Relaxed structures: ScNiNO

In ScNiNO, every O atom was replaced by S or Se. Each began in the structure of ScNiNO, and the atoms and the lattice relaxed within its symmetry.

ScNiNSe (started in P4/mmm), unstable to distortion according to a learned potential, relaxed in r2SCAN (VASP):
{"group": "Pmmm", "cell": {"a": 3.278, "b": 3.279, "c": 5.307}, "sites": [["N", "1c", 0, 0, 0.5], ["Ni", "1a", 0, 0, 0], ["Sc", "1h", 0.5, 0.5, 0.5], ["Se", "1f", 0.5, 0.5, 0]]}
